Monoclinic HgPbMn2Te4 from first principles

HgPbMn2Te4 was built from CdSnZn2Te4 (C2/m; itself made from CdTe by substitution) by replacing Cd by Hg, then replacing Sn by Pb, then replacing Zn by Mn.

How was it computed?
We optimised the atoms and lattice with plane-wave r2SCAN in VASP, keeping the symmetry. For comparison we relaxed it with PBEsol (GPAW) and the machine-learned potential PET-OMat-S.

Computing times, on virtual CPUs of a shared AMD EPYC server
Method | k-points | One run
r2SCAN (VASP) | 9×9×5 | not given
r2SCAN (GPAW) | 9×9×5 | 22 min on 8 CPUs
PBEsol (GPAW) | 9×9×5 | 11 min on 8 CPUs
HSE06 (VASP) | 5×5×3 | not given
PET-OMat-S | n/a | under 1 s on 1 CPU
PBEsol+DMFT (w2dynamics) | 8×6×8 | not given
One run is the wall time to compute the 8-atom cell from scratch, at fixed geometry with those k-points, plus any analysis of its bands, orbitals and charges, which differs between methods. DMFT's k-points and times are for primitive cells, which can have fewer atoms, and one run covers its bands and all the iterations of its loop.

r2SCAN tends to overstate a metal's moments. The formation energy's elemental references include antiferromagnetic fcc Mn. The spins were started parallel, and another order may lie lower.

Where are the atoms?
The crystal is monoclinic (C2/m). Its primitive cell in POSCAR format:
HgPbMn2Te4
1.0
7.3608 -2.1125 0.1166
7.3608 2.1125 0.1166
-1.2255 0 7.1787
Mn Hg Pb Te
2 1 1 4
Direct
0.2534 0.2534 0.7494
0.7466 0.7466 0.2506
0.5 0.5 0.5
0 0 0
0.1408 0.1408 0.3869
0.6446 0.6446 0.8829
0.3554 0.3554 0.1171
0.8592 0.8592 0.6131

What does the calculation predict?
Property | Method and value
Formation energy (eV/atom) | r2SCAN gives −0.384, PBEsol gives −0.092, PET-OMat-S gives −0.182
Spin moment per atom (μB) | r2SCAN gives 1.13, PBEsol gives 1.02
Volume per atom (Å³) | r2SCAN gives 27.98, PBEsol gives 26.01, PET-OMat-S gives 28.05
Bulk modulus (GPa) | PET-OMat-S gives 39

It has no band gap in r2SCAN, and the states at the Fermi level are mainly Te p and Mn d. Dynamical mean-field theory (PBEsol+DMFT in w2dynamics; U = 6 eV and J = 0.76 eV on Mn d; a static U of 2 eV on Te p) describes the paramagnet at 600 K. Such results depend on U and J, and some true Mott insulators stay metals. The paramagnet is a bad metal, in which d electrons of Mn scatter too strongly to form quasiparticles, so it has no mass enhancement. It has unscreened d moments of up to 4.2 μB.

What is known of its stability?
At 0 K, PET-OMat-S finds no imaginary vibration in a supercell of 64 atoms.